Ba2BiPbS6 (C2/m)

Ba2BiPbS6 was derived from BaBiO3 (C2/m) by replacing 50% of the Bi by Pb in an ordered pattern, then replacing O by S.

The geometry is from PBE (VASP, 520 eV cutoff) under symmetry constraints. Values from the machine-learned potential SevenNet-l3i5, r2SCAN (our DFT code) and revPBE (our DFT code) follow a separate relaxation.

Computing times, on virtual CPUs of a shared Intel Xeon (Granite Rapids) server
Method | k-points | One run
PBE (VASP) | 6×6×6 | not given
revPBE (our DFT code) | 6×6×6 | 2.6 min on 1 CPU
r2SCAN (our DFT code) | 6×6×6 | 2.2 min on 2 CPUs
SevenNet-l3i5 | n/a | under 1 s on 1 CPU
One run is the wall time to compute the 10-atom cell from scratch, at fixed geometry with those k-points, plus any analysis of its bands, orbitals and charges, which differs between methods.

A machine-learned potential finds that this structure, once disturbed, distorts and gains at least 121 meV per atom. The formation energy's elemental references include the S8 molecule. The density of states is a broadened average over interpolated bands, and can be 20% or more from the value at the Fermi level itself.

Formation energy (eV/atom): PBE gives −0.834, SevenNet-l3i5 gives −0.885, r2SCAN gives −1.050, revPBE gives −0.788
Volume per atom (Å³): PBE gives 28.64, SevenNet-l3i5 gives 27.99, r2SCAN gives 27.95, revPBE gives 29.55
Bulk modulus (GPa): SevenNet-l3i5 gives 48
Density of states at E_F (states/eV per atom): PBE gives 0.51, r2SCAN gives 0.39, revPBE gives 0.55
Highest phonon at Γ (cm⁻¹): SevenNet-l3i5 gives 255

It has no band gap in PBE, and the states at the Fermi level are mainly S p.

At 0 K, PBE in our DFT code finds it unstable, with imaginary vibration at the zone centre (down to 63i cm⁻¹).

The crystal is monoclinic, C2/m (No. 12), with a = 12.823 Å, b = 7.282 Å, c = 7.488 Å, β = 125.0°. Its sites are S 8j (0.0612, 0.248, 0.312), 4i (0.2503, 0, 0.156); Ba 4i (0.2486, 0, 0.734); Pb 2a (0, 0, 0); Bi 2d (0, 1/2, 1/2).